CsGaSe3 (Cc)

CsGaSe3 was derived from CsAlSe3 (Cc) by replacing Al by Ga.

Method
Structure relaxed by HSE06 in the program VASP. Relaxed separately: r2SCAN (VASP), the machine-learned potential PET-OMAD-S and PBEsol (VASP).

Computing times, on virtual CPUs of a shared Intel Xeon server
Method | k-points | One run
HSE06 (VASP) | 3×3×3 | 10 min on 16 CPUs
PBEsol (VASP) | 4×4×4 | 3.2 min on 1 CPU
r2SCAN (VASP) | 4×4×4 | 3.9 min on 2 CPUs
N12-SX (VASP) | 2×2×3 | 3.3 min on 6 CPUs
PET-OMAD-S | n/a | under 1 s on 1 CPU
One run is the wall time to compute the 10-atom cell from scratch, at fixed geometry with those k-points, plus any analysis of its bands, orbitals and charges, which differs between methods. Semilocal runs correct the energies, forces and stresses of HSE06 (VASP) for a coarse k-mesh, and a single run's time leaves them out.

The HSE06 k-mesh is coarse, which can put its gap about 0.05 eV off.

Properties
Property | Method and value
Band gap (eV) | HSE06 gives 2.84, r2SCAN gives 2.09, PBEsol gives 1.62
Formation energy (eV/atom) | HSE06 gives −0.914, r2SCAN gives −0.939, PET-OMAD-S gives −0.767, PBEsol gives −0.768
Volume per atom (Å³) | HSE06 gives 35.35, r2SCAN gives 34.16, PET-OMAD-S gives 32.36, PBEsol gives 32.48
Harmonic-mean electron mass (m_e) | PBEsol gives 0.757
Harmonic-mean hole mass (m_e) | r2SCAN gives 1.52, PBEsol gives 1.28

In HSE06 the gap is indirect; the valence edge is mainly Se p.

Experiment
A sample of this composition has been made, with a cell that fits P21/c (quoted by Friedrich et al., 2018).

Stability
At 0 K, PET-OMAD-S finds a vibration that is very soft or unstable.

Structure
data_CsGaSe3
_symmetry_space_group_name_H-M 'Cc'
_symmetry_Int_Tables_number 9
_cell_length_a 8.475
_cell_length_b 13.17
_cell_length_c 6.961
_cell_angle_alpha 90
_cell_angle_beta 114.52
_cell_angle_gamma 90
loop_
_atom_site_label
_atom_site_fract_x
_atom_site_fract_y
_atom_site_fract_z
Ga1 0.0403 0.5231 0.1067
Se1 0.2127 0.5685 0.4659
Se2 0.2858 0.0749 0.5746
Se3 0.4169 0.1707 0.8876
Cs1 0.0052 0.1656 0.0042

Cs has 8 Se at 3.74 to 4.02 Å; Ga has 4 Se at 2.39 to 2.44 Å.